PtRuPd2Ni2Si3 (Amm2)

PtRuPd2Ni2Si3 was derived from PtPd3Ni2Si3 (Amm2; itself made from PdNiSi by substitution) by replacing 33.3% of the Pd by Ru in an ordered pattern.

VASP relaxed the cell in PBEsol, with PBE PAW potentials (Si, Ni, Ru_pv, Pd, Pt), a 450 eV cutoff, Gaussian smearing of 0.1 eV. That geometry also served for r2SCAN (GPAW). A copy was also relaxed with the machine-learned potential MACE-MPA-0.

Computing times, on virtual CPUs of a shared server
Method | k-points | One run
PBEsol (VASP) | 9×6×6 | not given
r2SCAN (GPAW) | 9×6×6 | 8 min on 8 CPUs
MACE-MPA-0 | n/a | under 1 s on 1 CPU
One run is the wall time to compute the 9-atom cell from scratch, at fixed geometry with those k-points, plus any analysis of its bands, orbitals and charges, which differs between methods.

The density of states is a broadened average over interpolated bands, and can be 20% or more from the value at the Fermi level itself. The properties listed below are for a state with no moment on Ni.

The crystal is orthorhombic (Amm2). Its primitive cell in extended XYZ format, in Å:
9
Lattice="3.5864 0 0 0 5.0566 3.1974 0 -5.0566 3.1974" pbc="T T T"
Si 0 1.634 3.294
Si 0 -1.634 3.294
Si 1.793 0 6.305
Ni 0 -3.742 2.403
Ni 0 3.742 2.403
Ru 1.793 0 3.947
Pd 1.793 2.881 4.368
Pd 1.793 -2.881 4.368
Pt 0 0 1.594

Property | PBEsol | MACE-MPA-0 | r2SCAN
Formation energy (eV/atom) | −0.644 | −0.593 | n/a
Volume per atom (Å³) | 12.89 | 13.16 | n/a
Bulk modulus (GPa) | n/a | 182 | n/a
Density of states within 0.4 eV of E_F (states/eV per atom) | 0.46 | n/a | 0.42

It has no band gap in PBEsol.

At 0 K, MACE-MPA-0 finds no imaginary vibration in a supercell of 72 atoms. Its PBEsol energy of mixing from PtPd3Ni2Si3 and PtRu3Ni2Si3 in the Amm2 structure is +21 meV/atom.